AlGa3Te2Se2 (P3m1)

AlGa3Te2Se2 was modelled from Ga2TeSe (P-6m2; itself made from GaSe by substitution) by replacing 25% of the Ga by Al in an ordered pattern.

The geometry is from PBE+D3(BJ) (our DFT code, 420 eV cutoff) under symmetry constraints. Values from the machine-learned potential PET-OMat-S+D3(BJ) and LDA (GPAW) follow a separate relaxation.

Computing times, on virtual CPUs of a shared Intel Xeon (Granite Rapids) server
Method | k-points | One run
PBE+D3(BJ) (our DFT code) | 7×7×2 | 75 s on 1 CPU
LDA (GPAW) | 7×7×2 | not given
PET-OMat-S+D3(BJ) | n/a | under 1 s on 1 CPU
One run is the wall time to compute the 8-atom cell from scratch, at fixed geometry with those k-points, plus any analysis of its bands, orbitals and charges, which differs between methods.

Spin-orbit coupling is left out of the properties listed below, though the crystal holds Te.

The crystal is trigonal (P3m1). Its primitive cell in POSCAR format:
AlGa3Te2Se2
1.0
3.9223 0 0
-1.9612 3.3968 0
0 0 16.3557
Al Ga Se Te
1 3 2 2
Direct
0 0 0.9233
0.3333 0.6667 0.4253
0.3333 0.6667 0.5739
0 0 0.0755
0.3333 0.6667 0.8583
0.3333 0.6667 0.1441
0 0 0.343
0 0 0.6566

Property | PBE+D3(BJ) | PET-OMat-S+D3(BJ) | LDA
Band gap (eV) | 0.56 | n/a | 0.51
Formation energy (eV/atom) | −0.431 | −0.432 | −0.437
Volume per atom (Å³) | 27.24 | 27.15 | 26.23
Bulk modulus (GPa) | 29 | 28 | n/a
Harmonic-mean electron mass (m_e) | 0.107 | n/a | 0.097
Harmonic-mean hole mass (m_e) | 0.19 | n/a | 0.16
Shear modulus (GPa) | 18 | 17 | n/a

In PBE+D3(BJ) the gap is direct; the valence edge is mainly Te p and Se p.

At 0 K, PBE+D3(BJ) finds no imaginary vibration at the zone centre. Its PBE+D3(BJ) energy of mixing from Ga2TeSe and Al2TeSe in the P-6m2 structure is −15 meV/atom.